Relaxed structures: NbNi4Al5

One point defect at a time was put into NbNi4Al5: Al vacancy (site 3 of 3); Ni vacancy (site 1 of 2); Nb vacancy. The perfect cell has 40 atoms. Its lattice was held, and the atoms relaxed.

NbNi4Al5 (P4/mmm), relaxed in r2SCAN:
{"group": "P4/mmm", "cell": {"a": 2.855, "c": 15.576}, "sites": [["Al", "1d", 0.5, 0.5, 0.5], ["Al", "2h", 0.5, 0.5, 0.1312], ["Al", "2h", 0.5, 0.5, 0.3149], ["Nb", "1a", 0, 0, 0], ["Ni", "2g", 0, 0, 0.2223], ["Ni", "2g", 0, 0, 0.408]]}

NbNi4Al5 (P4/mmm), relaxed in PBEsol:
{"group": "P4/mmm", "cell": {"a": 2.847, "c": 15.583}, "sites": [["Al", "1d", 0.5, 0.5, 0.5], ["Al", "2h", 0.5, 0.5, 0.1301], ["Al", "2h", 0.5, 0.5, 0.3144], ["Nb", "1a", 0, 0, 0], ["Ni", "2g", 0, 0, 0.2216], ["Ni", "2g", 0, 0, 0.4077]]}

A neutral Al vacancy (site 3 of 3) in NbNi4Al5 (P4/mmm), 40-atom cell, relaxed in r2SCAN:
{"group": "I4mm", "cell": {"a": 5.71, "c": 31.152}, "sites": [["Al", "2a", 0, 0, 0.092], ["Al", "2a", 0, 0, 0.1848], ["Al", "2a", 0, 0, 0.3172], ["Al", "2a", 0, 0, 0.4985], ["Al", "2a", 0, 0, 0.5918], ["Al", "2a", 0, 0, 0.6847], ["Al", "2a", 0, 0, 0.8174], ["Al", "2a", 0, 0, 0.9078], ["Al", "2a", 0, 0, 0.9981], ["Al", "4b", 0, 0.5, 0.092], ["Al", "4b", 0, 0.5, 0.1847], ["Al", "4b", 0, 0.5, 0.3167], ["Al", "4b", 0, 0.5, 0.4077], ["Al", "4b", 0, 0.5, 0.4989], ["Nb", "8c", 0.2497, 0.2497, 0.7507], ["Ni", "8c", 0.2477, 0.2477, 0.453], ["Ni", "8c", 0.2482, 0.2482, 0.3626], ["Ni", "8c", 0.2495, 0.2495, 0.045], ["Ni", "8c", 0.2499, 0.2499, 0.6388]]}

A neutral Al vacancy (site 3 of 3) in NbNi4Al5 (P4/mmm), 40-atom cell, relaxed in PBEsol:
{"group": "I4mm", "cell": {"a": 5.694, "c": 31.167}, "sites": [["Al", "2a", 0, 0, 0.0922], ["Al", "2a", 0, 0, 0.1853], ["Al", "2a", 0, 0, 0.3168], ["Al", "2a", 0, 0, 0.4984], ["Al", "2a", 0, 0, 0.592], ["Al", "2a", 0, 0, 0.6852], ["Al", "2a", 0, 0, 0.8171], ["Al", "2a", 0, 0, 0.9076], ["Al", "2a", 0, 0, 0.9979], ["Al", "4b", 0, 0.5, 0.0922], ["Al", "4b", 0, 0.5, 0.1853], ["Al", "4b", 0, 0.5, 0.3163], ["Al", "4b", 0, 0.5, 0.4075], ["Al", "4b", 0, 0.5, 0.4988], ["Nb", "8c", 0.2497, 0.2497, 0.7507], ["Ni", "8c", 0.2472, 0.2472, 0.4528], ["Ni", "8c", 0.2477, 0.2477, 0.3624], ["Ni", "8c", 0.2494, 0.2494, 0.0451], ["Ni", "8c", 0.2499, 0.2499, 0.6391]]}

A neutral Ni vacancy (site 1 of 2) in NbNi4Al5 (P4/mmm), 40-atom cell, relaxed in r2SCAN:
{"group": "I4mm", "cell": {"a": 5.71, "c": 31.152}, "sites": [["Al", "8c", 0.2432, 0.2432, 0.067], ["Al", "8c", 0.2448, 0.2448, 0.1562], ["Al", "8c", 0.2481, 0.2481, 0.7494], ["Al", "8c", 0.249, 0.249, 0.4352], ["Al", "8c", 0.2499, 0.2499, 0.3425], ["Nb", "2a", 0, 0, 0.5016], ["Nb", "2a", 0, 0, 0.9998], ["Nb", "4b", 0, 0.5, 0.0017], ["Ni", "2a", 0, 0, 0.2053], ["Ni", "2a", 0, 0, 0.2949], ["Ni", "2a", 0, 0, 0.3888], ["Ni", "2a", 0, 0, 0.6106], ["Ni", "2a", 0, 0, 0.7021], ["Ni", "2a", 0, 0, 0.7962], ["Ni", "2a", 0, 0, 0.8894], ["Ni", "4b", 0, 0.5, 0.111], ["Ni", "4b", 0, 0.5, 0.2025], ["Ni", "4b", 0, 0.5, 0.2956], ["Ni", "4b", 0, 0.5, 0.389]]}

A neutral Ni vacancy (site 1 of 2) in NbNi4Al5 (P4/mmm), 40-atom cell, relaxed in PBEsol:
{"group": "I4mm", "cell": {"a": 5.694, "c": 31.167}, "sites": [["Al", "8c", 0.2429, 0.2429, 0.0665], ["Al", "8c", 0.2444, 0.2444, 0.1558], ["Al", "8c", 0.2479, 0.2479, 0.7493], ["Al", "8c", 0.2491, 0.2491, 0.4358], ["Al", "8c", 0.2496, 0.2496, 0.3427], ["Nb", "2a", 0, 0, 0.5017], ["Nb", "2a", 0, 0, 0.9999], ["Nb", "4b", 0, 0.5, 0.0017], ["Ni", "2a", 0, 0, 0.2051], ["Ni", "2a", 0, 0, 0.2948], ["Ni", "2a", 0, 0, 0.3893], ["Ni", "2a", 0, 0, 0.6103], ["Ni", "2a", 0, 0, 0.7018], ["Ni", "2a", 0, 0, 0.7964], ["Ni", "2a", 0, 0, 0.8897], ["Ni", "4b", 0, 0.5, 0.1107], ["Ni", "4b", 0, 0.5, 0.2023], ["Ni", "4b", 0, 0.5, 0.2958], ["Ni", "4b", 0, 0.5, 0.3895]]}

A neutral Nb vacancy in NbNi4Al5 (P4/mmm), 40-atom cell, relaxed in r2SCAN:
{"group": "I4/mmm", "cell": {"a": 5.71, "c": 31.152}, "sites": [["Al", "8f", 0.25, 0.25, 0.25], ["Al", "16m", 0.2457, 0.2457, 0.0632], ["Al", "16m", 0.2478, 0.2478, 0.3434], ["Nb", "2b", 0, 0, 0.5], ["Nb", "4c", 0, 0.5, 0], ["Ni", "4e", 0, 0, 0.1129], ["Ni", "4e", 0, 0, 0.2031], ["Ni", "4e", 0, 0, 0.2954], ["Ni", "4e", 0, 0, 0.3906], ["Ni", "8g", 0, 0.5, 0.1088], ["Ni", "8g", 0, 0.5, 0.2032]]}

A neutral Nb vacancy in NbNi4Al5 (P4/mmm), 40-atom cell, relaxed in PBEsol:
{"group": "I4/mmm", "cell": {"a": 5.694, "c": 31.167}, "sites": [["Al", "8f", 0.25, 0.25, 0.25], ["Al", "16m", 0.2453, 0.2453, 0.0626], ["Al", "16m", 0.2476, 0.2476, 0.3437], ["Nb", "2b", 0, 0, 0.5], ["Nb", "4c", 0, 0.5, 0], ["Ni", "4e", 0, 0, 0.1125], ["Ni", "4e", 0, 0, 0.2028], ["Ni", "4e", 0, 0, 0.2955], ["Ni", "4e", 0, 0, 0.3912], ["Ni", "8g", 0, 0.5, 0.1083], ["Ni", "8g", 0, 0.5, 0.203]]}
